Computed properties of BaWS4 (I41/a)

This crystal was derived from BaWO4 (I41/a) by replacing O by S.

r2SCAN: meta-GGA DFT (our DFT code), gave the structure
G0W0@r2SCAN: many-body GW (VASP), at the r2SCAN geometry
PBEsol: plane-wave DFT (our DFT code), relaxed for itself

Computing times, on virtual CPUs of a shared AMD EPYC server
Method | k-points | One run
r2SCAN (our DFT code) | 4×4×4 | 37 s on 1 CPU
PBEsol (our DFT code) | 4×4×4 | 18 s on 1 CPU
r2SCAN (our DFT code, second run) | 4×4×4 | 24 s on 1 CPU
rMS-RPBEl (VASP) | 4×4×4 | not given
HSE06 (VASP) | 2×2×2 | not given
B3LYP (our DFT code) | 2×2×2 | 34 s on 1 CPU
G0W0@r2SCAN (VASP) | 2×2×2 | not given
evGW0@PBEsol (VASP) | 2×2×2 | not given
G0W0+BSE (VASP) | 4×4×4 | not given
One run is the wall time to compute the 12-atom cell from scratch, at fixed geometry with those k-points, plus any analysis of its bands, orbitals and charges, which differs between methods. The time of a method with +BSE in its name includes its semilocal bands and screening, but not the run whose gap it borrows.

The G0W0@r2SCAN k-mesh misses a band edge, which was reached by a step of 0.08 eV along the r2SCAN bands. Spin-orbit coupling is left out of the properties listed below, though the crystal holds W. The formation energy's elemental references include the S8 molecule.

The crystal is tetragonal (I41/a). Its primitive cell in extended XYZ format, in Å:
12
Lattice="-6.518 0 0 0 6.518 0 3.259 -3.259 -8.1507" pbc="T T T"
S 0.725 1.609 -2.826
S -3.984 4.909 -1.249
S 1.65 0.725 -6.901
S -1.65 2.534 -5.325
S -0.725 4.909 -2.826
S -2.534 1.609 -1.249
S -1.65 -0.725 -6.901
S 1.65 3.984 -5.325
Ba -3.259 0 -4.075
Ba 0 0 0
W 0 3.259 -4.075
W -3.259 3.259 0

Ba has 8 S at 3.25 to 3.33 Å; W has 4 S at 2.19 Å.

Property | r2SCAN | G0W0@r2SCAN | PBEsol
Band gap (eV) | 1.77 | 2.96 | 1.40
Formation energy (eV/atom) | −1.251 | n/a | −1.027
Volume per atom (Å³) | 28.86 | n/a | 27.46
Harmonic-mean electron mass (m_e) | 1.075 | n/a | 1.292
Harmonic-mean hole mass (m_e) | 1.42 | n/a | 1.23

In r2SCAN the gap is indirect; the valence edge is mainly S p. The self-consistent evGW0@PBEsol in the program VASP gives a band gap of 3.02 eV. LDA in the program GPAW disagrees on the harmonic-mean electron mass, giving 1.999 m_e. Excitons were added by the Bethe-Salpeter equation (G0W0+BSE, in VASP), on r2SCAN bands moved rigidly to the gap of G0W0@r2SCAN. In tests, such excitons' binding energies lay 10 to 90% above those of published calculations. The ions are held still. In a polar crystal their screening weakens the real binding, at times severalfold if it is well under 1 eV. Too narrow a borrowed gap puts the excitons too low by as much, and an index too high. In G0W0+BSE, the lowest direct exciton's binding energy is 0.67 eV and the lowest bright exciton's energy is 2.58 eV. The binding energy counts from the smallest direct gap, and that exciton is dark or weak.

At 0 K, r2SCAN finds a vibration that is very soft or unstable.